Trigonal InPbCrF6 from first principles

InPbCrF6 was built from InSnCrF6 (P3) by replacing Sn by Pb.

Our DFT code relaxed the cell in rVV10, with our DFT code's soft PAW datasets, plane waves to 420 eV, Gaussian smearing of 0.02 eV. That geometry also served for the hybrid HSE06 (our DFT code). A copy was also relaxed with r2SCAN+rVV10 (our DFT code).

Computing times, on virtual CPUs of a shared AMD EPYC server
Method | k-points | One run
rVV10 (our DFT code) | 5×5×5 | 47 s on 1 CPU
r2SCAN+rVV10 (our DFT code) | 5×5×5 | 32 s on 1 CPU
TM (VASP) | 5×5×5 | not given
HSE06 (our DFT code) | 3×3×3 | 69 s on 1 CPU
DD-r2SCANH (VASP) | 3×3×3 | not given
PBEsol+DMFT (w2dynamics) | 8×6×6 | not given
One run is the wall time to compute the 9-atom cell from scratch, at fixed geometry with those k-points, plus any analysis of its bands, orbitals and charges, which differs between methods. One run of DD-r2SCANH (VASP) leaves out the run for its permittivity. DMFT's k-points and times are for primitive cells, which can have fewer atoms, and one run covers its bands and all the iterations of its loop.

Spin-orbit coupling is left out of the properties listed below, though the crystal holds Pb. Bulk InPbCrF6 was computed with parallel spins. At its relaxed geometry under rVV10, the lower of two antiparallel starts ends within 15 meV per magnetic atom, so the true order is left open. The geometry comes from the rVV10 functional, which tends to make lattice constants too large, by up to about 3%.

The crystal is trigonal (P3). Its primitive cell in extended XYZ format, in Å:
9
Lattice="5.8091 0 0 -2.9046 5.0308 0 0 0 4.6649" pbc="T T T"
F -1.348 2.347 1.015
F 1.546 2.69 1.015
F -0.198 5.025 1.015
F -1.507 3.906 3.085
F 0.276 1.773 3.085
F 1.231 4.383 3.085
Cr 0 3.354 2.012
In 0 0 0.372
Pb 2.905 1.677 2.847

Band gap (eV): rVV10 gives 1.86, HSE06 gives 3.28, r2SCAN+rVV10 gives 2.46
Formation energy (eV/atom): rVV10 gives −2.478, r2SCAN+rVV10 gives −2.647
Spin moment per atom (μB): rVV10 gives 0.33, HSE06 gives 0.33, r2SCAN+rVV10 gives 0.33
Volume per atom (Å³): rVV10 gives 15.15, r2SCAN+rVV10 gives 14.54

In rVV10 the valence edge is mainly Cr d and F p. The Bethe-Salpeter method HSE06+BSE in the program VASP has no result, as its attraction between an electron and a hole came out nearly as large as the gap, or larger. Dynamical mean-field theory (PBEsol+DMFT in w2dynamics; U = 5.7 eV and J = 0.7 eV on Cr d; a static U of 12 eV on F p) describes the paramagnet at 600 K. Such results depend on U and J, and a gap is typically 0.6 eV off. The paramagnet is an insulator, whose states are 2% Cr d just below the gap and 86% just above. It has a gap of about 2.3 eV and unscreened d moments of up to 3.0 μB.

At 0 K, rVV10 finds no imaginary vibration at the zone centre.